Relaxed structures: Sr2CaMoO6

In Sr2CaMoO6 at 4.5 GPa, every Ca atom was replaced by Mn, Ni, Zn or Pb. Each began in the structure of Sr2CaMoO6, and the atoms and the lattice relaxed at 4.5 GPa within its symmetry.

Sr2MnMoO6 (Fm-3m), at 4.5 GPa, spin-polarized, relaxed in PBE (VASP) (doubtful):
{"group": "Fm-3m", "cell": {"a": 7.757}, "sites": [["Mn", "4a", 0, 0, 0], ["Mo", "4b", 0, 0, 0.5], ["O", "24e", 0, 0, 0.2471], ["Sr", "8c", 0.25, 0.25, 0.25]]}

Sr2NiMoO6 (Fm-3m), at 4.5 GPa, spin-polarized, relaxed in PBE (VASP):
{"group": "Fm-3m", "cell": {"a": 7.849}, "sites": [["Mo", "4b", 0, 0, 0.5], ["Ni", "4a", 0, 0, 0], ["O", "24e", 0, 0, 0.2559], ["Sr", "8c", 0.25, 0.25, 0.25]]}

Sr2ZnMoO6 (Fm-3m), at 4.5 GPa, relaxed in PBE (VASP):
{"group": "Fm-3m", "cell": {"a": 7.935}, "sites": [["Mo", "4b", 0, 0, 0.5], ["O", "24e", 0, 0, 0.2591], ["Sr", "8c", 0.25, 0.25, 0.25], ["Zn", "4a", 0, 0, 0]]}

Sr2PbMoO6 (Fm-3m), at 4.5 GPa, relaxed in PBE (VASP):
{"group": "Fm-3m", "cell": {"a": 8.528}, "sites": [["Mo", "4b", 0, 0, 0.5], ["O", "24e", 0, 0, 0.2762], ["Pb", "4a", 0, 0, 0], ["Sr", "8c", 0.25, 0.25, 0.25]]}
